Computed properties of CoGa4 (Im-3m)

This crystal was built from MnGa4 (Im-3m) by replacing Mn by Co.

PBE: plane-wave DFT (GPAW), gave the structure
MACE-MPA-0: machine-learned potential, relaxed for itself

Computing times, on virtual CPUs of a shared server
Method | k-points | One run
PBE (GPAW) | 6×6×6 | 2.8 min on 2 CPUs
r2SCAN (VASP) | 6×6×6 | not given
MACE-MPA-0 | n/a | under 1 s on 1 CPU
One run is the wall time to compute the 10-atom cell from scratch, at fixed geometry with those k-points, plus any analysis of its bands, orbitals and charges, which differs between methods.

The properties listed below are for a state with no moment on Co. The density of states is a broadened average over interpolated bands, and can be 20% or more from the value at the Fermi level itself.

Property | PBE | MACE-MPA-0
Formation energy (eV/atom) | −0.119 | −0.202
Volume per atom (Å³) | 17.36 | 16.88
Bulk modulus (GPa) | n/a | 88
Density of states within 0.4 eV of E_F (states/eV per atom) | 0.75 | n/a

It has no band gap in PBE, and the states at the Fermi level are mainly Co d and Ga p.

At 0 K, PBE finds a vibration that is very soft or unstable, though local-orbital LDA in the program CP2K finds no imaginary vibration at the zone centre.

The crystal is cubic (Im-3m). Its 10-atom cell in fractional coordinates:
a, b, c = 5.578, 5.578, 5.578 Å; α, β, γ = 90°, 90°, 90°
Co 0 0 0
Co 0.5 0.5 0.5
Ga 0.25 0.25 0.75
Ga 0.25 0.75 0.25
Ga 0.75 0.25 0.25
Ga 0.25 0.25 0.25
Ga 0.75 0.75 0.25
Ga 0.75 0.25 0.75
Ga 0.25 0.75 0.75
Ga 0.75 0.75 0.75